Relaxed structures: CuBS2

Shear strain was applied to CuBS2 between [110] and [001]. The strain is the decrease of the right angle between them, in hundredths of a radian. Only the atoms relaxed in the strained cells.

CuBS2 (I-42d), +1.12% shear strain between [110] and [001], relaxed in HSE06 (VASP):
{"group": "Cc", "cell": {"a": 7.107, "b": 7.107, "c": 5.683, "beta": 128.06}, "sites": [["B", "4a", 0.3753, 0.1251, 0], ["Cu", "4a", 0.3735, 0.3766, 0.5], ["S", "4a", 0.0305, 0.1547, 0.7512], ["S", "4a", 0.4708, 0.0962, 0.7488]]}

CuBS2 (I-42d), +1.12% shear strain between [110] and [001], relaxed in PBEsol (Quantum ESPRESSO):
{"group": "Cc", "cell": {"a": 6.985, "b": 6.985, "c": 5.672, "beta": 127.36}, "sites": [["B", "4a", 0.3752, 0.1251, 0], ["Cu", "4a", 0.3735, 0.3764, 0.5], ["S", "4a", 0.0269, 0.1512, 0.751], ["S", "4a", 0.4744, 0.0997, 0.749]]}

CuBS2 (I-42d), +1.12% shear strain between [110] and [001], relaxed in r2SCAN (VASP):
{"group": "Cc", "cell": {"a": 7.054, "b": 7.054, "c": 5.7, "beta": 127.58}, "sites": [["B", "4a", 0.3752, 0.1251, 0], ["Cu", "4a", 0.3735, 0.3764, 0.5], ["S", "4a", 0.0278, 0.152, 0.751], ["S", "4a", 0.4735, 0.0988, 0.749]]}

CuBS2 (I-42d), +2.25% shear strain between [110] and [001], relaxed in HSE06 (VASP):
{"group": "Cc", "cell": {"a": 7.107, "b": 7.107, "c": 5.651, "beta": 127.66}, "sites": [["B", "4a", 0.3755, 0.1253, 0.0001], ["Cu", "4a", 0.372, 0.3781, 0.4999], ["S", "4a", 0.0317, 0.1551, 0.7524], ["S", "4a", 0.4708, 0.0966, 0.7476]]}

CuBS2 (I-42d), +2.25% shear strain between [110] and [001], relaxed in PBEsol (Quantum ESPRESSO):
{"group": "Cc", "cell": {"a": 6.985, "b": 6.985, "c": 5.64, "beta": 126.96}, "sites": [["B", "4a", 0.3754, 0.1252, 0.0001], ["Cu", "4a", 0.372, 0.3778, 0.4999], ["S", "4a", 0.0281, 0.1516, 0.7521], ["S", "4a", 0.4745, 0.1002, 0.7479]]}

CuBS2 (I-42d), +2.25% shear strain between [110] and [001], relaxed in r2SCAN (VASP):
{"group": "Cc", "cell": {"a": 7.055, "b": 7.054, "c": 5.669, "beta": 127.18}, "sites": [["B", "4a", 0.3755, 0.1252, 0.0002], ["Cu", "4a", 0.372, 0.3778, 0.4998], ["S", "4a", 0.0289, 0.1524, 0.752], ["S", "4a", 0.4736, 0.0992, 0.748]]}

CuBS2 (I-42d), +3.38% shear strain between [110] and [001], relaxed in HSE06 (VASP):
{"group": "Cc", "cell": {"a": 7.108, "b": 7.107, "c": 5.62, "beta": 127.26}, "sites": [["B", "4a", 0.3759, 0.1254, 0.0003], ["Cu", "4a", 0.3704, 0.3796, 0.4997], ["S", "4a", 0.0329, 0.1555, 0.7535], ["S", "4a", 0.4708, 0.0971, 0.7465]]}

CuBS2 (I-42d), +3.38% shear strain between [110] and [001], relaxed in PBEsol (Quantum ESPRESSO):
{"group": "Cc", "cell": {"a": 6.986, "b": 6.985, "c": 5.609, "beta": 126.55}, "sites": [["B", "4a", 0.3756, 0.1254, 0.0003], ["Cu", "4a", 0.3706, 0.3792, 0.4998], ["S", "4a", 0.0293, 0.152, 0.753], ["S", "4a", 0.4746, 0.1006, 0.7468]]}

CuBS2 (I-42d), +3.38% shear strain between [110] and [001], relaxed in r2SCAN (VASP):
{"group": "Cc", "cell": {"a": 7.055, "b": 7.054, "c": 5.637, "beta": 126.78}, "sites": [["B", "4a", 0.3759, 0.1253, 0.0004], ["Cu", "4a", 0.3705, 0.3792, 0.4997], ["S", "4a", 0.03, 0.1528, 0.753], ["S", "4a", 0.4736, 0.0996, 0.747]]}
